Relaxed structures: ZrSiO4

One point defect at a time was put into ZrSiO4: Si vacancy; Zr-on-Si antisite; Zr vacancy. The perfect cell has 24 atoms. Its lattice was held, and the atoms relaxed.

A neutral Si vacancy in ZrSiO4 (I41/a), 24-atom cell, spin-polarized, relaxed in PBE (GPAW):
23
Lattice="-2.3863 2.3863 5.3022 2.3863 -2.3863 5.3022 4.7727 4.7727 0" pbc="T T T"
O 1.362 0.907 0.95
O 3.411 3.866 0.95
Zr 2.35 0.061 2.654
Zr 2.422 4.711 2.654
O 0.649 1.226 3.539
O 4.123 3.546 3.539
O 1.511 -1.009 4.342
O 3.262 5.781 4.342
O 3.102 1.145 4.453
O 1.671 3.627 4.453
Zr 0 0 5.334
Si 2.386 2.386 5.314
O 1.137 1.674 6.155
O 3.636 3.099 6.155
O 1.089 -0.8 7.106
O 3.526 0.665 7.101
O 1.247 4.108 7.101
O 3.683 5.573 7.106
Si 2.254 0.005 7.956
Si 2.519 4.768 7.956
O 1.579 1.279 8.765
O 3.194 3.493 8.765
Zr 2.386 2.386 10.564

A neutral Zr-on-Si antisite in ZrSiO4 (I41/a), 24-atom cell, relaxed in PBE (GPAW):
24
Lattice="-2.3863 2.3863 5.3022 2.3863 -2.3863 5.3022 4.7727 4.7727 0" pbc="T T T"
Zr 2.386 2.386 0.026
O 1.472 0.865 0.929
O 3.3 3.908 0.929
Zr 2.408 0.086 2.66
Zr 2.364 4.687 2.66
O 0.783 1.203 3.473
O 3.99 3.57 3.473
O 1.541 -0.92 4.35
O 3.232 5.693 4.35
O 3.186 1.162 4.486
O 1.587 3.611 4.486
Zr 0 0 5.266
Si 2.386 2.386 5.324
O 1.162 1.591 6.144
O 3.61 3.182 6.144
O 1.223 -0.877 7.036
O 3.55 5.65 7.036
O 3.521 0.801 7.148
O 1.252 3.972 7.148
Si 2.337 -0.023 7.947
Si 2.435 4.796 7.947
O 1.496 1.111 8.846
O 3.277 3.662 8.846
Zr 0 0 10.595

A neutral Zr vacancy in ZrSiO4 (I41/a), 24-atom cell, spin-polarized, relaxed in PBE (GPAW):
23
Lattice="-2.3863 2.3863 5.3022 2.3863 -2.3863 5.3022 4.7727 4.7727 0" pbc="T T T"
O 1.189 0.568 0.979
O 3.584 4.205 0.979
Si -0.015 2.325 2.657
Si 4.788 2.447 2.657
O 0.718 1.091 3.497
O 4.054 3.682 3.497
O 3.136 1.256 4.304
O 1.637 3.516 4.304
O 1.675 -1.054 4.534
O 3.098 5.826 4.534
Zr 0 0 5.302
Si 2.386 2.386 5.257
O 1.18 1.615 6.109
O 3.592 3.158 6.109
O 1.091 -0.809 7.131
O 3.539 0.749 7.137
O 1.234 4.023 7.137
O 3.681 5.582 7.131
Zr 4.648 2.315 7.974
Zr 0.125 2.458 7.974
O 1.472 1.057 8.751
O 3.301 3.716 8.751
Si 0 0 10.546
